Cu2Ag2SnSb (P4mm)

This crystal was built from Ag4SnSb (Pm) by replacing 50% of the Ag by Au in an ordered pattern, then replacing Au by Cu.

Method
We optimised the atoms and lattice with plane-wave r2SCAN in our DFT code, keeping the symmetry. For comparison we relaxed it with the hybrid HSE06 (our DFT code), PBEsol (our DFT code) and the machine-learned potential MACE-MPA-0.

Computing times, on virtual CPUs of a shared AMD EPYC server
Method | k-points | One run
r2SCAN (our DFT code) | 9×9×6 | 70 s on 1 CPU
PBEsol (our DFT code) | 9×9×6 | 43 s on 1 CPU
r2SCAN+rVV10 (our DFT code) | 9×9×6 | 44 s on 1 CPU
OFR2 (VASP) | 9×9×6 | not given
HSE06 (our DFT code) | 7×7×5 | 56 s on 4 CPUs
HISS+SOC (our DFT code) | 7×7×5 | 98 s on 16 CPUs
MACE-MPA-0 | n/a | under 1 s on 1 CPU
One run is the wall time to compute the 6-atom cell from scratch, at fixed geometry with those k-points, plus any analysis of its bands, orbitals and charges, which differs between methods.

HSE06 tends to make a metal's bands too wide and its moments too large, so a GGA is often nearer to measurement. The density of states is a broadened average over interpolated bands, and can be 20% or more from the value at the Fermi level itself.

Structure
data_Cu2Ag2SnSb
_symmetry_space_group_name_H-M 'P4mm'
_symmetry_Int_Tables_number 99
_cell_length_a 4.061
_cell_length_b 4.061
_cell_length_c 6.63
_cell_angle_alpha 90
_cell_angle_beta 90
_cell_angle_gamma 90
loop_
_atom_site_label
_atom_site_fract_x
_atom_site_fract_y
_atom_site_fract_z
Ag1 0 0.5 0.9983
Cu1 0 0 0.2853
Cu2 0.5 0.5 0.7182
Sn1 0 0 0.6771
Sb1 0.5 0.5 0.324

Properties
Formation energy (eV/atom): r2SCAN gives 0.107, HSE06 gives 0.036, PBEsol gives 0.045, MACE-MPA-0 gives 0.053
Volume per atom (Å³): r2SCAN gives 18.22, HSE06 gives 18.46, PBEsol gives 17.72, MACE-MPA-0 gives 18.70
Bulk modulus (GPa): PBEsol gives 99, MACE-MPA-0 gives 75
Density of states at E_F (states/eV per atom): r2SCAN gives 0.29, HSE06 gives 0.26, PBEsol gives 0.30
Shear modulus (GPa): PBEsol gives 32, MACE-MPA-0 gives 20
Debye temperature from elasticity (K): PBEsol gives 241, MACE-MPA-0 gives 194

It has no band gap in r2SCAN. It has none in HSE06 or HISS+SOC either.

Stability
At 0 K, r2SCAN finds no imaginary vibration at the zone centre. In r2SCAN it is unstable against its elements.